Relaxed structures: Pd2NiZn

In Pd2NiZn, every Zn atom was replaced by Ga or Cd. Each began in the structure of Pd2NiZn, and the atoms and the lattice relaxed within its symmetry.

Pd2NiZn (Pmm2), spin-polarized, relaxed in PBEsol (VASP):
{"group": "Pmm2", "cell": {"a": 2.729, "b": 4.213, "c": 4.618}, "sites": [["Ni", "1d", 0.5, 0.5, 0.4897], ["Pd", "1a", 0, 0, 0.3437], ["Pd", "1c", 0.5, 0, 0.8369], ["Zn", "1b", 0, 0.5, 0.9964]]}

Pd2NiZn (Pmm2), spin-polarized, relaxed in PBE (SIESTA):
{"group": "Pmm2", "cell": {"a": 2.77, "b": 4.27, "c": 4.68}, "sites": [["Ni", "1d", 0.5, 0.5, 0.4893], ["Pd", "1a", 0, 0, 0.3448], ["Pd", "1c", 0.5, 0, 0.8384], ["Zn", "1b", 0, 0.5, 0.9942]]}

Pd2NiGa (Pmm2), relaxed in PBEsol (VASP):
{"group": "Pmm2", "cell": {"a": 2.837, "b": 4.165, "c": 4.549}, "sites": [["Ga", "1b", 0, 0.5, 0.9935], ["Ni", "1d", 0.5, 0.5, 0.4828], ["Pd", "1a", 0, 0, 0.3491], ["Pd", "1c", 0.5, 0, 0.8412]]}

Pd2NiGa (Pmm2), relaxed in PBE (SIESTA):
{"group": "Pmm2", "cell": {"a": 2.894, "b": 4.235, "c": 4.601}, "sites": [["Ga", "1b", 0, 0.5, 0.9901], ["Ni", "1d", 0.5, 0.5, 0.481], ["Pd", "1a", 0, 0, 0.3517], ["Pd", "1c", 0.5, 0, 0.8439]]}

Pd2NiCd (Pmm2), spin-polarized, relaxed in PBEsol (VASP):
{"group": "Pmm2", "cell": {"a": 2.798, "b": 4.416, "c": 4.724}, "sites": [["Cd", "1b", 0, 0.5, 0.9979], ["Ni", "1d", 0.5, 0.5, 0.4926], ["Pd", "1a", 0, 0, 0.3485], ["Pd", "1c", 0.5, 0, 0.8276]]}

Pd2NiCd (Pmm2), spin-polarized, relaxed in PBE (SIESTA):
{"group": "Pmm2", "cell": {"a": 2.855, "b": 4.48, "c": 4.791}, "sites": [["Cd", "1b", 0, 0.5, 0.9963], ["Ni", "1d", 0.5, 0.5, 0.4908], ["Pd", "1a", 0, 0, 0.3502], ["Pd", "1c", 0.5, 0, 0.8294]]}

Pd2NiCd (Pmm2), held on the lattice of Pd2NiZn, spin-polarized, relaxed in LDA (GPAW):
{"group": "Pmm2", "cell": {"a": 2.703, "b": 4.163, "c": 4.566}, "sites": [["Cd", "1b", 0, 0.5, 0.9981], ["Ni", "1d", 0.5, 0.5, 0.4915], ["Pd", "1a", 0, 0, 0.3488], ["Pd", "1c", 0.5, 0, 0.8283]]}

Pd2NiCd (Pmm2), held on the lattice of Pd2NiZn, spin-polarized, relaxed in PBEsol (VASP):
{"group": "Pmm2", "cell": {"a": 2.729, "b": 4.213, "c": 4.618}, "sites": [["Cd", "1b", 0, 0.5, 0.9986], ["Ni", "1d", 0.5, 0.5, 0.4926], ["Pd", "1a", 0, 0, 0.3485], ["Pd", "1c", 0.5, 0, 0.8269]]}

Pd2NiCd (Pmm2), held on the lattice of Pd2NiZn, spin-polarized, relaxed in PBE (SIESTA):
{"group": "Pmm2", "cell": {"a": 2.77, "b": 4.271, "c": 4.68}, "sites": [["Cd", "1b", 0, 0.5, 0.9977], ["Ni", "1d", 0.5, 0.5, 0.4913], ["Pd", "1a", 0, 0, 0.3493], ["Pd", "1c", 0.5, 0, 0.8284]]}
